Relaxed structures: Ti5VSn2O2

Hydrostatic pressure was applied to Ti5VSn2O2. The atoms and the lattice relaxed at each pressure.

Ti5VSn2O2 (Amm2), at 3 GPa, relaxed in r2SCAN (VASP):
{"group": "Amm2", "cell": {"a": 8.157, "b": 3.11, "c": 11.367}, "sites": [["O", "4c", 0.2516, 0, 0], ["Sn", "2a", 0, 0, 0.2607], ["Sn", "2b", 0.5, 0, 0.735], ["Ti", "2a", 0, 0, 0.9698], ["Ti", "4c", 0.2106, 0, 0.6186], ["Ti", "4c", 0.3039, 0, 0.3832], ["V", "2b", 0.5, 0, 0.0307]]}

Ti5VSn2O2 (Amm2), at 3 GPa, relaxed in PBEsol (VASP):
{"group": "Amm2", "cell": {"a": 8.087, "b": 3.088, "c": 11.277}, "sites": [["O", "4c", 0.2527, 0, 0], ["Sn", "2a", 0, 0, 0.2602], ["Sn", "2b", 0.5, 0, 0.7358], ["Ti", "2a", 0, 0, 0.9705], ["Ti", "4c", 0.2109, 0, 0.6175], ["Ti", "4c", 0.3022, 0, 0.3844], ["V", "2b", 0.5, 0, 0.0297]]}

Ti5VSn2O2 (Amm2), at 6 GPa, relaxed in r2SCAN (VASP):
{"group": "Amm2", "cell": {"a": 8.148, "b": 3.094, "c": 11.229}, "sites": [["O", "4c", 0.2516, 0, 0], ["Sn", "2a", 0, 0, 0.2606], ["Sn", "2b", 0.5, 0, 0.7354], ["Ti", "2a", 0, 0, 0.9705], ["Ti", "4c", 0.2111, 0, 0.6198], ["Ti", "4c", 0.3022, 0, 0.3819], ["V", "2b", 0.5, 0, 0.0299]]}

Ti5VSn2O2 (Amm2), at 6 GPa, relaxed in PBEsol (VASP):
{"group": "Amm2", "cell": {"a": 8.077, "b": 3.071, "c": 11.148}, "sites": [["O", "4c", 0.2527, 0, 0], ["Sn", "2a", 0, 0, 0.2601], ["Sn", "2b", 0.5, 0, 0.736], ["Ti", "2a", 0, 0, 0.9712], ["Ti", "4c", 0.2114, 0, 0.6187], ["Ti", "4c", 0.3009, 0, 0.3831], ["V", "2b", 0.5, 0, 0.029]]}

Ti5VSn2O2 (Amm2), at 9 GPa, relaxed in r2SCAN (VASP):
{"group": "Amm2", "cell": {"a": 8.135, "b": 3.077, "c": 11.117}, "sites": [["O", "4c", 0.2516, 0, 0.0001], ["Sn", "2a", 0, 0, 0.2605], ["Sn", "2b", 0.5, 0, 0.7357], ["Ti", "2a", 0, 0, 0.971], ["Ti", "4c", 0.2114, 0, 0.6208], ["Ti", "4c", 0.3009, 0, 0.3809], ["V", "2b", 0.5, 0, 0.0294]]}

Ti5VSn2O2 (Amm2), at 9 GPa, relaxed in PBEsol (VASP):
{"group": "Amm2", "cell": {"a": 8.065, "b": 3.054, "c": 11.037}, "sites": [["O", "4c", 0.2526, 0, 0.0001], ["Sn", "2a", 0, 0, 0.2601], ["Sn", "2b", 0.5, 0, 0.7362], ["Ti", "2a", 0, 0, 0.9718], ["Ti", "4c", 0.2118, 0, 0.6196], ["Ti", "4c", 0.2998, 0, 0.382], ["V", "2b", 0.5, 0, 0.0284]]}
